Relaxed structures: Na2Li2ZrO4

One point defect at a time was put into Na2Li2ZrO4: Li vacancy; Li interstitial. The perfect cell has 27 atoms. Its lattice was held, and the atoms relaxed.

A neutral Li vacancy in Na2Li2ZrO4 (C2/m), 27-atom cell, spin-polarized, relaxed in r2SCAN (VASP):
26
Lattice="5.4636 -4.8346 -0.015 5.4636 4.8346 -0.015 -4.7468 0 6.1475" pbc="T T T"
O 4.242 -3.241 0.7
O 4.227 0 0.67
O 4.242 3.241 0.7
Na 2.546 -1.625 1.318
Na 2.546 1.625 1.318
Na 8.004 0 1.367
O 0.97 0 1.765
O 6.376 -1.624 1.857
O 6.376 1.624 1.857
Li 5.346 0 2.309
Li -0.004 -1.512 2.432
Li -0.004 1.512 2.432
Li 0.817 -3.241 3.774
Li 0.817 3.241 3.774
O 5.239 0 4.211
O -0.287 -1.727 4.298
O -0.287 1.727 4.298
Na 3.587 -1.557 4.765
Na -1.765 0 4.764
Na 3.587 1.557 4.765
O 1.939 -3.211 5.391
O 1.939 3.211 5.391
O 1.966 0 5.54
Zr 0.713 -1.608 6.115
Zr 6.181 0 6.112
Zr 0.713 1.608 6.115

A neutral Li vacancy in Na2Li2ZrO4 (C2/m), 27-atom cell, spin-polarized, relaxed in PBEsol (Quantum ESPRESSO):
26
Lattice="5.4943 -4.8286 -0.0045 5.4943 4.8286 -0.0045 -4.7617 0 6.1383" pbc="T T T"
O 4.286 -3.241 0.712
O 4.262 0 0.677
O 4.286 3.241 0.712
Na 2.561 -1.623 1.322
Na 2.561 1.623 1.322
Na 8.049 0 1.387
O 0.975 0 1.751
O 6.398 -1.624 1.868
O 6.398 1.624 1.868
Li 5.376 0 2.305
Li -0.005 -1.497 2.433
Li -0.005 1.497 2.433
Li 0.82 -3.226 3.778
Li 0.82 3.226 3.778
O 5.298 0 4.228
O -0.267 -1.718 4.311
O -0.267 1.718 4.311
Na 3.628 -1.56 4.777
Na -1.764 0 4.757
Na 3.628 1.56 4.777
O 1.947 -3.204 5.395
O 1.947 3.204 5.395
O 1.981 0 5.557
Zr 0.724 -1.603 6.099
Zr 6.232 0 6.12
Zr 0.724 1.603 6.099

A neutral Li interstitial in Na2Li2ZrO4 (C2/m), 27-atom cell, spin-polarized, relaxed in r2SCAN (VASP):
28
Lattice="5.4636 -4.8346 -0.015 5.4636 4.8346 -0.015 -4.7468 0 6.1475" pbc="T T T"
Li 7.699 -1.612 0.334
O 4.106 -3.229 0.64
O 4.106 0.006 0.64
O 4.057 3.223 0.593
Na 2.352 -1.612 1.364
Na 7.933 0.314 1.604
Na 2.469 1.297 1.619
O 6.401 -1.612 1.786
O 6.161 1.65 1.844
O 0.698 -0.038 1.858
Li 5.263 -3.224 2.315
Li 5.263 0.001 2.315
Li 5.16 3.223 2.321
Li 0.871 3.223 3.733
Li 0.801 -3.171 3.752
Li 0.801 -0.052 3.752
O 5.309 0.022 4.197
O -0.155 1.589 4.212
O -0.308 -1.612 4.256
Na 3.678 -1.612 4.284
Na -1.895 0.061 4.769
Na 3.569 1.55 4.754
O 1.905 -3.16 5.541
O 1.905 -0.063 5.541
O 1.88 3.223 5.45
Zr 0.476 -1.612 6.119
Zr 6.101 0.006 6.084
Zr 0.637 1.606 6.099

A neutral Li interstitial in Na2Li2ZrO4 (C2/m), 27-atom cell, spin-polarized, relaxed in PBEsol (Quantum ESPRESSO):
28
Lattice="5.4943 -4.8286 -0.0045 5.4943 4.8286 -0.0045 -4.7617 0 6.1383" pbc="T T T"
Li 7.736 -1.61 0.339
O 4.08 3.219 0.589
O 4.143 -3.225 0.662
O 4.143 0.006 0.662
Na 2.359 -1.61 1.359
Na 7.992 0.306 1.649
Na 2.498 1.303 1.654
O 6.433 -1.61 1.787
O 6.201 1.655 1.849
O 0.707 -0.045 1.854
Li 5.324 -3.229 2.319
Li 5.324 0.009 2.319
Li 5.175 3.219 2.329
Li 0.894 3.219 3.735
Li 0.804 -3.159 3.762
Li 0.804 -0.06 3.762
O 5.351 0.02 4.207
O -0.144 1.589 4.212
O -0.292 -1.61 4.264
Na 3.706 -1.61 4.252
Na -1.897 0.069 4.769
Na 3.597 1.541 4.765
O 1.905 -3.155 5.534
O 1.905 -0.064 5.534
O 1.88 3.219 5.461
Zr 0.491 -1.61 6.124
Zr 6.142 0.005 6.095
Zr 0.647 1.605 6.099
